Relaxed structures: RbKAuP

In RbKAuP, one P atom in 8 was replaced by Si, S or As. All runs used one cell of 32 atoms, in which the atoms and the lattice relaxed.

RbKAuP (Ama2), relaxed in r2SCAN:
{"group": "Ama2", "cell": {"a": 6.316, "b": 7.502, "c": 10.036}, "sites": [["Au", "4a", 0, 0, 0.325], ["K", "4b", 0.25, 0.3523, 0.1564], ["P", "4b", 0.25, 0.2586, 0.8307], ["Rb", "4b", 0.25, 0.3533, 0.4983]]}

RbKAuP (Ama2), relaxed in PBEsol:
{"group": "Ama2", "cell": {"a": 6.191, "b": 7.467, "c": 9.96}, "sites": [["Au", "4a", 0, 0, 0.3252], ["K", "4b", 0.25, 0.3532, 0.1555], ["P", "4b", 0.25, 0.2561, 0.8307], ["Rb", "4b", 0.25, 0.3542, 0.499]]}

RbKAuP (Ama2), relaxed in LC-ωPBE:
{"group": "Ama2", "cell": {"a": 6.237, "b": 7.522, "c": 10.028}, "sites": [["Au", "4a", 0, 0, 0.3256], ["K", "4b", 0.25, 0.3563, 0.1563], ["P", "4b", 0.25, 0.2603, 0.8303], ["Rb", "4b", 0.25, 0.3566, 0.4981]]}

Si substituting for P in RbKAuP (Ama2), 1 in 8, spin-polarized, relaxed in r2SCAN:
32
Lattice="-6.3894 7.5041 0.0072 6.3894 7.5041 0.0072 0 -0.0098 -10.0547" pbc="T T T"
K 1.597 2.589 -8.47
K -1.583 4.847 -8.467
K 1.597 10.104 -8.468
K -1.611 12.351 -8.459
Si -4.792 5.836 -6.762
Au -3.101 7.542 -6.757
Au 0.032 7.474 -6.779
Au 3.163 7.474 -6.779
Au 6.295 7.542 -6.757
P 1.597 5.649 -6.722
P -1.481 9.344 -6.73
P 4.676 9.344 -6.73
Rb 1.597 2.604 -5.049
Rb -1.56 4.842 -5.033
Rb 1.597 10.138 -5.033
Rb -1.635 12.346 -5.026
K 1.597 6.374 -3.453
K -1.571 8.611 -3.459
K 4.766 8.611 -3.459
K -4.792 6.413 -3.425
Au -0.008 3.745 -1.755
Au 0.008 11.247 -1.753
Au 3.187 11.247 -1.753
P 1.597 1.959 -1.698
P -1.607 5.54 -1.691
P 1.597 9.442 -1.694
Au -3.186 11.249 -1.748
P -1.588 13.044 -1.684
Rb -4.792 6.406 -0.052
Rb 1.597 6.38 -0.009
Rb -1.582 8.604 -0.008
Rb 4.776 8.604 -0.008

Si substituting for P in RbKAuP (Ama2), 1 in 8, spin-polarized, relaxed in PBEsol:
32
Lattice="-6.2666 7.4648 0.0057 6.2666 7.4648 0.0057 0 -0.0079 -9.9792" pbc="T T T"
K 1.567 2.582 -8.413
K -1.557 4.819 -8.412
K 1.567 10.065 -8.419
K -1.576 12.284 -8.407
P 1.567 5.607 -6.67
Si -4.7 5.779 -6.718
Au 0.033 7.441 -6.728
Au 3.1 7.441 -6.728
Au -3.04 7.501 -6.698
Au 6.173 7.501 -6.698
P -1.455 9.315 -6.684
P 4.588 9.315 -6.684
Rb 1.567 2.6 -5.003
Rb -1.531 4.813 -4.99
Rb 1.567 10.096 -4.991
Rb -1.602 12.277 -4.984
K 1.567 6.349 -3.435
K -4.7 6.39 -3.413
K -1.543 8.557 -3.445
K 4.676 8.557 -3.445
P 1.567 1.929 -1.683
Au -0.008 3.724 -1.74
P -1.575 5.529 -1.679
P 1.567 9.374 -1.685
Au -3.125 11.189 -1.734
Au 0.007 11.188 -1.742
Au 3.126 11.188 -1.742
P -1.559 12.994 -1.674
Rb 1.567 6.349 -0.003
Rb -4.7 6.378 -0.049
Rb -1.552 8.552 -0.002
Rb 4.685 8.552 -0.002

Si substituting for P in RbKAuP (Ama2), 1 in 8, spin-polarized, relaxed in LC-ωPBE:
32
Lattice="-6.2882 7.5424 0.0086 6.2882 7.5424 0.0086 0 -0.0118 -10.0439" pbc="T T T"
K 1.572 2.648 -8.468
K -1.552 4.833 -8.461
K 1.572 10.167 -8.457
K -1.592 12.375 -8.453
Si -4.716 5.819 -6.764
Au 0.018 7.52 -6.764
Au 3.126 7.52 -6.764
Au -3.071 7.573 -6.753
Au 6.215 7.573 -6.753
P 1.572 5.71 -6.719
P -1.495 9.369 -6.716
P 4.639 9.369 -6.716
Rb 1.572 2.655 -5.047
Rb -1.534 4.838 -5.03
Rb 1.572 10.189 -5.026
Rb -1.61 12.38 -5.021
K 1.572 6.442 -3.448
K -4.716 6.482 -3.427
K -1.549 8.627 -3.442
K 4.693 8.627 -3.442
P 1.572 1.981 -1.702
Au -0.006 3.769 -1.746
P -1.58 5.563 -1.695
P 1.572 9.508 -1.693
Au -3.138 11.311 -1.737
Au 0.007 11.311 -1.741
Au 3.137 11.311 -1.741
P -1.564 13.105 -1.687
Rb 1.572 6.447 -0.011
Rb -4.716 6.471 -0.039
Rb -1.559 8.624 -0.008
Rb 4.703 8.624 -0.008

S substituting for P in RbKAuP (Ama2), 1 in 8, relaxed in r2SCAN:
32
Lattice="-6.2177 7.574 0.0028 6.2177 7.574 0.0028 0 -0.0042 -9.9987" pbc="T T T"
Rb -4.663 6.483 -9.961
K -1.509 4.883 -8.466
K 1.554 10.219 -8.475
K -1.6 12.457 -8.463
K 1.554 2.731 -8.437
Au -0.01 7.558 -6.756
Au 3.119 7.558 -6.756
P 1.554 5.729 -6.719
Au -6.105 7.63 -6.712
Au -3.221 7.63 -6.712
P -1.61 9.336 -6.669
P 4.719 9.336 -6.669
S 1.554 13.106 -6.728
Rb 1.554 2.769 -4.961
Rb -1.557 4.873 -5.02
Rb 1.554 10.226 -4.995
Rb -1.552 12.447 -5.017
K -4.663 6.486 -3.489
K 1.554 6.481 -3.45
K -1.562 8.692 -3.392
K 4.671 8.692 -3.392
Au -3.118 3.807 -1.753
Au 0.009 11.381 -1.751
P 1.554 1.96 -1.667
Au -0.005 3.8 -1.733
Au 3.114 3.8 -1.733
P -1.562 5.642 -1.707
P 1.554 9.531 -1.699
P -1.546 13.216 -1.704
Rb 1.554 6.502 -0.037
Rb -1.556 8.673 -0.017
Rb 4.665 8.673 -0.017

S substituting for P in RbKAuP (Ama2), 1 in 8, relaxed in PBEsol:
32
Lattice="-6.1081 7.5204 0.0064 6.1081 7.5204 0.0064 0 -0.0089 -9.9269" pbc="T T T"
Rb -4.581 6.433 -9.884
K 1.527 2.693 -8.384
K -1.472 4.842 -8.41
K 1.527 10.144 -8.421
K -1.582 12.362 -8.404
P 1.527 5.664 -6.665
Au -0.008 7.502 -6.701
Au 3.062 7.502 -6.701
Au -6.022 7.555 -6.662
Au -3.14 7.555 -6.662
S 1.527 13.05 -6.66
P -1.579 9.294 -6.621
P 4.633 9.294 -6.621
Rb -1.516 4.83 -4.966
Rb 1.527 10.166 -4.952
Rb -1.538 12.351 -4.96
Rb 1.527 2.734 -4.924
K -4.581 6.445 -3.45
K 1.527 6.44 -3.431
K -1.53 8.622 -3.375
K 4.585 8.622 -3.375
P 1.527 1.927 -1.659
Au -3.063 3.777 -1.738
Au -0.005 3.772 -1.721
Au 3.059 3.772 -1.721
P -1.536 5.619 -1.688
P 1.527 9.441 -1.686
Au 0.009 11.298 -1.731
P -1.518 13.14 -1.682
Rb 1.527 6.456 -0.026
Rb -1.529 8.611 -0.01
Rb 4.583 8.611 -0.01

As substituting for P in RbKAuP (Ama2), 1 in 8, relaxed in r2SCAN:
32
Lattice="-6.3287 7.5219 -0.0045 6.3287 7.5219 -0.0045 0 0.0061 -10.0595" pbc="T T T"
K 1.582 2.66 -8.493
K -1.586 4.878 -8.493
K 1.582 10.145 -8.496
K -1.578 12.4 -8.498
Au -0.03 0.054 -6.796
Au 0.007 7.525 -6.795
Au 3.157 7.525 -6.795
Au -3.134 7.576 -6.8
As -4.747 5.654 -6.739
P 1.582 5.71 -6.734
P -1.55 9.36 -6.741
P 4.715 9.36 -6.741
Rb -1.592 12.394 -5.052
Rb 1.582 2.662 -5.049
Rb -1.573 4.872 -5.048
Rb 1.582 10.147 -5.031
K 1.582 6.404 -3.453
K -1.585 8.639 -3.465
K 4.749 8.639 -3.465
K -4.747 6.407 -3.439
Au -0.002 3.763 -1.763
Au -3.162 11.285 -1.768
Au 0.001 11.278 -1.764
Au 3.163 11.278 -1.764
P 1.582 1.956 -1.706
P -1.586 5.57 -1.706
P 1.582 9.466 -1.701
P -1.578 13.092 -1.71
Rb -4.747 6.424 -0.037
Rb 1.582 6.413 -0.02
Rb -1.581 8.625 -0.026
Rb 4.746 8.625 -0.026

As substituting for P in RbKAuP (Ama2), 1 in 8, relaxed in PBEsol:
32
Lattice="-6.1985 7.4895 -0.0042 6.1985 7.4895 -0.0042 0 0.0058 -9.9828" pbc="T T T"
K 1.55 2.657 -8.438
K -1.552 4.851 -8.437
K 1.55 10.106 -8.442
K -1.548 12.34 -8.441
Au -0.02 0.055 -6.742
P 1.55 5.671 -6.682
Au -3.079 7.544 -6.746
Au 0.005 7.494 -6.742
Au 3.095 7.494 -6.742
P -1.523 9.337 -6.689
P 4.623 9.337 -6.689
As 1.55 13.092 -6.693
Rb 1.55 2.661 -5.002
Rb -1.538 4.844 -5.001
Rb 1.55 10.106 -4.985
Rb -1.561 12.334 -5.006
K -4.649 6.386 -3.424
K 1.55 6.385 -3.435
K -1.555 8.594 -3.446
K 4.655 8.594 -3.446
P 1.55 1.928 -1.693
Au -0.002 3.746 -1.748
Au 3.101 3.746 -1.748
P -1.554 5.564 -1.692
P 1.55 9.406 -1.688
Au 0.001 11.229 -1.749
Au 3.098 11.229 -1.749
P -1.545 13.054 -1.697
Rb -4.649 6.402 -0.031
Rb 1.55 6.392 -0.012
Rb -1.55 8.582 -0.018
Rb 4.649 8.582 -0.018

As substituting for P in RbKAuP (Ama2), 1 in 8, relaxed in LC-ωPBE:
32
Lattice="-6.2479 7.5423 -0.0036 6.2479 7.5423 -0.0036 0 0.0051 -10.0514" pbc="T T T"
K 1.562 2.698 -8.487
K -1.565 4.859 -8.486
K 1.562 10.202 -8.489
K -1.559 12.401 -8.49
Au -0.027 0.049 -6.784
Au 0.006 7.545 -6.783
Au 3.118 7.545 -6.783
Au -3.097 7.591 -6.787
As -4.686 5.689 -6.737
P 1.562 5.74 -6.732
P -1.533 9.371 -6.739
P 4.657 9.371 -6.739
Rb 1.562 2.695 -5.045
Rb -1.552 4.858 -5.043
Rb 1.562 10.199 -5.03
Rb -1.572 12.401 -5.047
K -1.565 8.631 -3.461
K 4.689 8.631 -3.461
K -4.686 6.455 -3.437
K 1.562 6.453 -3.45
Au -0.001 3.773 -1.756
Au 3.125 3.773 -1.756
Au 0.001 11.308 -1.756
Au 3.123 11.308 -1.756
P 1.562 1.973 -1.709
P -1.565 5.572 -1.708
P 1.562 9.505 -1.704
P -1.559 13.114 -1.712
Rb -4.686 6.465 -0.04
Rb 1.562 6.456 -0.02
Rb -1.561 8.624 -0.026
Rb 4.685 8.624 -0.026
